Computed properties of Ca2Ti3PbO10 (P-1)

Ca2Ti3PbO10 was built from CaGe2O5 (P-1) by replacing Ge by Ti, then replacing 25% of the Ti by Pb in an ordered pattern.

Quantum ESPRESSO relaxed the cell in PBEsol, with GBRV 1.5 ultrasoft PBEsol pseudopotentials, cutoffs of 40 Ry for the orbitals and 320 Ry for the density, and Gaussian smearing of 0.02 eV. That geometry also served for the hybrid HSE06 (VASP) and local-orbital LDA+U (SIESTA; U = 3 eV on Ti 3d).

Computing times, on virtual CPUs of a shared Intel Xeon server
Method | k-points | One run
PBEsol (Quantum ESPRESSO) | 5×5×4 | 3.6 min on 8 CPUs
LDA+U (SIESTA) | 5×5×4 | not given
r2SCAN (VASP) | 5×5×4 | not given
M08-HX (VASP) | 3×3×2 | not given
HSE06 (VASP) | 3×3×2 | not given
One run is the wall time to compute the 16-atom cell from scratch, at fixed geometry with those k-points, plus any analysis of its bands, orbitals and charges, which differs between methods.

Spin-orbit coupling is left out of the properties listed below, though the crystal holds Pb.

The crystal is triclinic, P-1 (No. 2), with a = 5.530 Å, b = 5.887 Å, c = 7.263 Å, α = 105.6°, β = 99.4°, γ = 108.2°. Its sites are O 2i (0.111, 0.937, 0.261), 2i (0.960, 0.364, 0.142), 2i (0.271, 0.351, 0.595), 2i (0.718, 0.110, 0.393), 2i (0.418, 0.248, 0.050); Ca 2i (0.369, 0.698, 0.215); Pb 1a (0, 0, 0); Ti 1b (0, 0, 1/2), 2i (0.698, 0.335, 0.263).

At 0 K, the machine-learned potential MACE-MPA-0+D3(BJ) finds no imaginary vibration in a supercell of 64 atoms. Its PBEsol energy of mixing from CaTi2O5 and CaPb2O5 in the P-1 structure is +11 meV/atom.

Property | Method and value
Band gap (eV) | PBEsol gives 2.27, HSE06 gives 3.84, LDA+U gives 2.28
Formation energy (eV/atom) | PBEsol gives −2.751
Volume per atom (Å³) | PBEsol gives 13.02
Harmonic-mean electron mass (m_e) | PBEsol gives 1.031, LDA+U gives 1.143

In PBEsol the gap is indirect; the valence edge is mainly O p; the conduction edge is mainly Ti d, Pb s and O p. M08-HX typically makes a semiconductor's gap 2.1 eV too wide. The hybrid M08-HX in the program VASP disagrees on the band gap, giving 7.10 eV.